Relaxed structures: Bi2SSeTe

In Bi2SSeTe, every Bi atom was replaced by Sc, Ga or In. Each began in the structure of Bi2SSeTe, and the atoms and the lattice relaxed within its symmetry.

Bi2SSeTe (Pm), relaxed in r2SCAN+D3(BJ) (VASP):
{"group": "Pm", "cell": {"a": 7.22, "b": 4.181, "c": 10.199, "beta": 101.97}, "sites": [["Bi", "1a", 0.3769, 0, 0.1871], ["Bi", "1a", 0.6195, 0, 0.8172], ["Bi", "1b", 0.1068, 0.5, 0.816], ["Bi", "1b", 0.8987, 0.5, 0.1866], ["S", "1a", 0.0026, 0, 0.0009], ["S", "1b", 0.2612, 0.5, 0.3268], ["Se", "1b", 0.4989, 0.5, 0.0036], ["Se", "1b", 0.7311, 0.5, 0.6602], ["Te", "1a", 0.2288, 0, 0.6368], ["Te", "1a", 0.7756, 0, 0.3648]]}

Sc2SSeTe (Pm), relaxed in rev-vdW-DF2 (VASP):
{"group": "Pm", "cell": {"a": 6.673, "b": 3.861, "c": 9.72, "beta": 101.2}, "sites": [["S", "1a", 0.0003, 0, 0.0007], ["S", "1b", 0.2522, 0.5, 0.3063], ["Sc", "1a", 0.3712, 0, 0.183], ["Sc", "1a", 0.6255, 0, 0.8242], ["Sc", "1b", 0.1109, 0.5, 0.8283], ["Sc", "1b", 0.8951, 0.5, 0.1742], ["Se", "1b", 0.5005, 0.5, 0.0029], ["Se", "1b", 0.7426, 0.5, 0.6792], ["Te", "1a", 0.2347, 0, 0.6507], ["Te", "1a", 0.7671, 0, 0.3505]]}

Ga2SSeTe (Pm), relaxed in rev-vdW-DF2 (VASP):
{"group": "Pm", "cell": {"a": 6.654, "b": 3.908, "c": 9.838, "beta": 103.81}, "sites": [["Ga", "1a", 0.0438, 0, 0.7955], ["Ga", "1a", 0.8842, 0, 0.1813], ["Ga", "1b", 0.3691, 0.5, 0.1901], ["Ga", "1b", 0.5547, 0.5, 0.7794], ["S", "1a", 0.1441, 0, 0.0305], ["S", "1b", 0.8547, 0.5, 0.6948], ["Se", "1b", 0.0856, 0.5, 0.3162], ["Se", "1b", 0.6391, 0.5, 0.0274], ["Te", "1a", 0.3257, 0, 0.6425], ["Te", "1a", 0.5991, 0, 0.3424]]}

In2SSeTe (Pm), relaxed in rev-vdW-DF2 (VASP):
{"group": "Pm", "cell": {"a": 7.123, "b": 4.152, "c": 10.105, "beta": 104.75}, "sites": [["In", "1a", 0.0545, 0, 0.7865], ["In", "1a", 0.8759, 0, 0.1879], ["In", "1b", 0.3615, 0.5, 0.1976], ["In", "1b", 0.5575, 0.5, 0.7686], ["S", "1a", 0.1485, 0, 0.0382], ["S", "1b", 0.8602, 0.5, 0.681], ["Se", "1b", 0.0793, 0.5, 0.3304], ["Se", "1b", 0.6386, 0.5, 0.0309], ["Te", "1a", 0.3255, 0, 0.6229], ["Te", "1a", 0.5985, 0, 0.356]]}
